Orthorhombic NbMo6 from first principles

NbMo6 was derived from TaMo6 (I4/mmm) by relaxing it anew from a structure of space group Fmmm, then replacing Ta by Nb.

How was it computed?
Our DFT code relaxed the cell in r2SCAN, with our DFT code's soft PAW datasets, plane waves to 500 eV, Gaussian smearing of 0.1 eV. A copy was also relaxed with the hybrid HSE06 (our DFT code) and PBEsol (our DFT code).

Computing times, on virtual CPUs of a shared AMD EPYC server
Method | k-points | One run
r2SCAN (our DFT code) | 13×13×13 | 2.8 min on 2 CPUs
r2SCAN (VASP) | 13×13×13 | not given
PBEsol (our DFT code) | 13×13×13 | 2.1 min on 1 CPU
MS-PBEl (VASP) | 13×13×13 | not given
r2SCAN+SOC (our DFT code) | 13×13×13 | 1.7 min on 6 CPUs
HSE06 (our DFT code) | 11×11×11 | 41 s on 16 CPUs
HSEsol (our DFT code) | 11×11×11 | 73 s on 16 CPUs
One run is the wall time to compute the 7-atom cell from scratch, at fixed geometry with those k-points, plus any analysis of its bands, orbitals and charges, which differs between methods.

HSE06 tends to make a metal's bands too wide and its moments too large, so a GGA is often nearer to measurement. The density of states is a broadened average over interpolated bands, and can be 20% or more from the value at the Fermi level itself.

Where are the atoms?
The crystal is orthorhombic (Fmmm). Its primitive cell in extended XYZ format, in Å:
7
Lattice="1.5841 2.2405 0 -1.5841 2.2405 0 1.5841 0 15.7067" pbc="T T T"
Mo 1.584 2.24 4.526
Mo 0 2.24 11.181
Mo 1.584 2.24 8.967
Mo 0 2.24 6.74
Mo 1.584 2.24 13.385
Mo 0 2.24 2.322
Nb 0 0 0

What is known of its stability?
At 0 K, PBEsol finds no imaginary vibration at the zone centre.

What does the calculation predict?
Property | Method and value
Formation energy (eV/atom) | r2SCAN gives −0.038, HSE06 gives −0.024, PBEsol gives −0.038
Volume per atom (Å³) | r2SCAN gives 15.93, HSE06 gives 15.70, PBEsol gives 15.60
Bulk modulus (GPa) | PBEsol gives 265
Density of states at E_F (states/eV per atom) | r2SCAN gives 0.49, HSE06 gives 0.42, PBEsol gives 0.53
Shear modulus (GPa) | PBEsol gives 116
Debye temperature from elasticity (K) | PBEsol gives 449

It has no band gap in r2SCAN, and the states at the Fermi level are mainly Mo d. It has none in HSE06 or HSEsol either. The machine-learned potential PET-OMAD-S disagrees on the shear modulus, giving 85 GPa.